Relaxed structures: Mg2ZnO3

One point defect at a time was put into Mg2ZnO3: O vacancy (site 3 of 4); Mg vacancy (site 1 of 2); Zn vacancy. The perfect cell has 48 atoms. Its lattice was held, and the atoms relaxed.

Mg2ZnO3 (P-3m1), relaxed in LDA (VASP):
{"group": "P-3m1", "cell": {"a": 2.96, "c": 14.482}, "sites": [["Mg", "2c", 0, 0, 0.2484], ["Mg", "2d", "1/3", "2/3", 0.9172], ["O", "1a", 0, 0, 0], ["O", "1b", 0, 0, 0.5], ["O", "2d", "1/3", "2/3", 0.1655], ["O", "2d", "1/3", "2/3", 0.6707], ["Zn", "2d", "1/3", "2/3", 0.415]]}

A neutral O vacancy (site 3 of 4) in Mg2ZnO3 (P-3m1), 48-atom cell, relaxed in LDA (VASP):
{"group": "P-3m1", "cell": {"a": 5.919, "c": 14.482}, "sites": [["Mg", "2c", 0, 0, 0.2486], ["Mg", "2d", "1/3", "2/3", 0.0828], ["Mg", "6i", 0.0002, 0.5001, 0.2491], ["Mg", "6i", 0.1674, 0.3347, 0.9165], ["O", "1b", 0, 0, 0.5], ["O", "2d", "1/3", "2/3", 0.3299], ["O", "2d", "1/3", "2/3", 0.834], ["O", "3e", 0, 0.5, 0], ["O", "3f", 0, 0.5, 0.5], ["O", "6i", 0.1667, 0.3333, 0.6704], ["O", "6i", 0.1671, 0.3342, 0.1663], ["Zn", "2d", "1/3", "2/3", 0.5847], ["Zn", "6i", 0.1666, 0.3333, 0.4152]]}

A neutral Mg vacancy (site 1 of 2) in Mg2ZnO3 (P-3m1), 48-atom cell, spin-polarized, relaxed in LDA (VASP):
{"group": "P3m1", "cell": {"a": 5.919, "c": 14.482}, "sites": [["Mg", "1a", 0, 0, 0.7526], ["Mg", "1b", "1/3", "2/3", 0.0783], ["Mg", "1c", "2/3", "1/3", 0.9191], ["Mg", "3d", 0.0016, 0.5008, 0.2463], ["Mg", "3d", 0.1662, 0.3325, 0.9181], ["Mg", "3d", 0.3275, 0.1638, 0.0866], ["Mg", "3d", 0.5001, 0.0001, 0.7526], ["O", "1a", 0, 0, 0.5001], ["O", "1a", 0, 0, 0], ["O", "1b", "1/3", "2/3", 0.3311], ["O", "1b", "1/3", "2/3", 0.8333], ["O", "1c", "2/3", "1/3", 0.1669], ["O", "1c", "2/3", "1/3", 0.6692], ["O", "3d", 0.0026, 0.5013, 0.5012], ["O", "3d", 0.167, 0.334, 0.6694], ["O", "3d", 0.175, 0.35, 0.1623], ["O", "3d", 0.3327, 0.1664, 0.8332], ["O", "3d", 0.355, 0.1775, 0.3382], ["O", "3d", 0.5008, 0.0016, 0.9984], ["Zn", "1b", "1/3", "2/3", 0.5838], ["Zn", "1c", "2/3", "1/3", 0.4195], ["Zn", "3d", 0.1626, 0.3252, 0.408], ["Zn", "3d", 0.3312, 0.1656, 0.5851]]}

A neutral Zn vacancy in Mg2ZnO3 (P-3m1), 48-atom cell, spin-polarized, relaxed in LDA (VASP):
{"group": "P3m1", "cell": {"a": 5.919, "c": 14.482}, "sites": [["Mg", "1a", 0, 0, 0.9178], ["Mg", "1b", "1/3", "2/3", 0.2462], ["Mg", "1b", "1/3", "2/3", 0.7505], ["Mg", "1c", "2/3", "1/3", 0.085], ["Mg", "3d", 0.1665, 0.3331, 0.0839], ["Mg", "3d", 0.3267, 0.1634, 0.2527], ["Mg", "3d", 0.3325, 0.1663, 0.7514], ["Mg", "3d", 0.5, 0.0001, 0.9178], ["O", "1a", 0, 0, 0.1674], ["O", "1a", 0, 0, 0.6682], ["O", "1b", "1/3", "2/3", 0.5019], ["O", "1b", "1/3", "2/3", 0.9997], ["O", "1c", "2/3", "1/3", 0.3311], ["O", "1c", "2/3", "1/3", 0.8336], ["O", "3d", 0.0005, 0.5002, 0.6692], ["O", "3d", 0.1666, 0.3331, 0.8334], ["O", "3d", 0.1748, 0.3496, 0.3295], ["O", "3d", 0.3327, 0.1664, 0.9998], ["O", "3d", 0.3527, 0.1763, 0.5041], ["O", "3d", 0.5008, 0.0015, 0.1657], ["Zn", "1c", "2/3", "1/3", 0.5878], ["Zn", "3d", 0.0028, 0.5014, 0.4123], ["Zn", "3d", 0.1628, 0.3256, 0.5787]]}
